Orthorhombic Sc2PtNiZn4 from first principles

This crystal was modelled from La2PtNiZn4 (Amm2) by replacing La by Sc.

Method
The geometry is from r2SCAN (our DFT code, 500 eV cutoff) under symmetry constraints. Values from the hybrid HSE06 (our DFT code), the machine-learned potential PET-OMat-S and the hybrid HISS (our DFT code) follow a separate relaxation.

Computing times, on virtual CPUs of a shared AMD EPYC server
Method | k-points | One run
r2SCAN (our DFT code) | 5×9×9 | 1.8 min on 1 CPU
r2SCAN (VASP) | 5×9×9 | not given
r2SCAN+rVV10 (our DFT code) | 5×9×9 | 66 s on 1 CPU
mBEEF (VASP) | 5×9×9 | not given
HSE06 (our DFT code) | 4×7×7 | 1.7 min on 4 CPUs
HISS (our DFT code) | 4×7×7 | 95 s on 4 CPUs
PET-OMat-S | n/a | under 1 s on 1 CPU
One run is the wall time to compute the 8-atom cell from scratch, at fixed geometry with those k-points, plus any analysis of its bands, orbitals and charges, which differs between methods.

The properties listed below are for a state with no moment on Ni. HSE06 tends to make a metal's bands too wide and its moments too large, so a GGA is often nearer to measurement. HISS tends to make a metal's bands too wide and its moments too large, so a GGA is often nearer to measurement. HISS is a doubly range-separated hybrid on PBE, with exact exchange only at middle range. The density of states is a broadened average over interpolated bands, and can be 20% or more from the value at the Fermi level itself.

Structure
{"space_group": "Amm2 (No. 38)", "abc_angstrom": [7.374, 3.848, 9.061], "angles": [90, 90, 90], "sites": [["Ni", "2a", 0, 0, 0.2804], ["Zn", "4c", 0.1886, 0, 0.6983], ["Zn", "4c", 0.2853, 0, 0.4183], ["Sc", "2a", 0, 0, 0.9918], ["Sc", "2b", 0.5, 0, 0.1288], ["Pt", "2b", 0.5, 0, 0.8361]]}

Properties
Property | r2SCAN | HSE06 | PET-OMat-S | HISS
Formation energy (eV/atom) | −0.559 | −0.572 | −0.526 | n/a
Volume per atom (Å³) | 16.07 | 16.42 | 16.51 | 16.30
Bulk modulus (GPa) | n/a | n/a | 100 | n/a
Density of states within 0.4 eV of E_F (states/eV per atom) | 0.50 | 0.39 | n/a | 0.37

It has no band gap in r2SCAN. It has none in HSE06 or HISS either.

Stability
At 0 K, PET-OMat-S finds it unstable, with imaginary vibration in a supercell of 64 atoms (down to 53i cm⁻¹).